Relaxed structures: Mn3NbZn8

Hydrostatic pressure was applied to Mn3NbZn8. The atoms and the lattice relaxed at each pressure.

Mn3NbZn8 (P3m1), at 5 GPa, spin-polarized, relaxed in r2SCAN (VASP):
{"group": "P3m1", "cell": {"a": 4.912, "c": 8.005}, "sites": [["Mn", "1a", 0, 0, 0.3693], ["Mn", "1a", 0, 0, 0.9886], ["Mn", "1b", "1/3", "2/3", 0.5143], ["Nb", "1b", "1/3", "2/3", 0.8695], ["Zn", "1c", "2/3", "1/3", 0.4322], ["Zn", "1c", "2/3", "1/3", 0.9358], ["Zn", "3d", 0.0099, 0.505, 0.1854], ["Zn", "3d", 0.3252, 0.1626, 0.6818]]}

Mn3NbZn8 (P3m1), at 5 GPa, spin-polarized, relaxed in PBEsol (GPAW):
{"group": "P3m1", "cell": {"a": 4.824, "c": 7.8}, "sites": [["Mn", "1a", 0, 0, 0.3659], ["Mn", "1a", 0, 0, 0.9851], ["Mn", "1b", "1/3", "2/3", 0.5148], ["Nb", "1b", "1/3", "2/3", 0.8701], ["Zn", "1c", "2/3", "1/3", 0.4334], ["Zn", "1c", "2/3", "1/3", 0.9365], ["Zn", "3d", 0.0105, 0.5053, 0.1881], ["Zn", "3d", 0.3233, 0.1617, 0.6804]]}

Mn3NbZn8 (P3m1), at 10 GPa, spin-polarized, relaxed in r2SCAN (VASP):
{"group": "P3m1", "cell": {"a": 4.851, "c": 7.895}, "sites": [["Mn", "1a", 0, 0, 0.3696], ["Mn", "1a", 0, 0, 0.9889], ["Mn", "1b", "1/3", "2/3", 0.5122], ["Nb", "1b", "1/3", "2/3", 0.8695], ["Zn", "1c", "2/3", "1/3", 0.4325], ["Zn", "1c", "2/3", "1/3", 0.9361], ["Zn", "3d", 0.01, 0.505, 0.1863], ["Zn", "3d", 0.3249, 0.1624, 0.6812]]}

Mn3NbZn8 (P3m1), at 15 GPa, spin-polarized, relaxed in r2SCAN (VASP):
{"group": "P3m1", "cell": {"a": 4.8, "c": 7.798}, "sites": [["Mn", "1a", 0, 0, 0.3692], ["Mn", "1a", 0, 0, 0.989], ["Mn", "1b", "1/3", "2/3", 0.5112], ["Nb", "1b", "1/3", "2/3", 0.8695], ["Zn", "1c", "2/3", "1/3", 0.4328], ["Zn", "1c", "2/3", "1/3", 0.9363], ["Zn", "3d", 0.0101, 0.505, 0.1871], ["Zn", "3d", 0.3245, 0.1623, 0.6807]]}

Mn3NbZn8 (P3m1), at 15 GPa, spin-polarized, relaxed in PBEsol (GPAW):
{"group": "P3m1", "cell": {"a": 4.72, "c": 7.591}, "sites": [["Mn", "1a", 0, 0, 0.364], ["Mn", "1a", 0, 0, 0.9925], ["Mn", "1b", "1/3", "2/3", 0.5106], ["Nb", "1b", "1/3", "2/3", 0.8702], ["Zn", "1c", "2/3", "1/3", 0.4336], ["Zn", "1c", "2/3", "1/3", 0.9361], ["Zn", "3d", 0.0104, 0.5052, 0.189], ["Zn", "3d", 0.3225, 0.1612, 0.679]]}
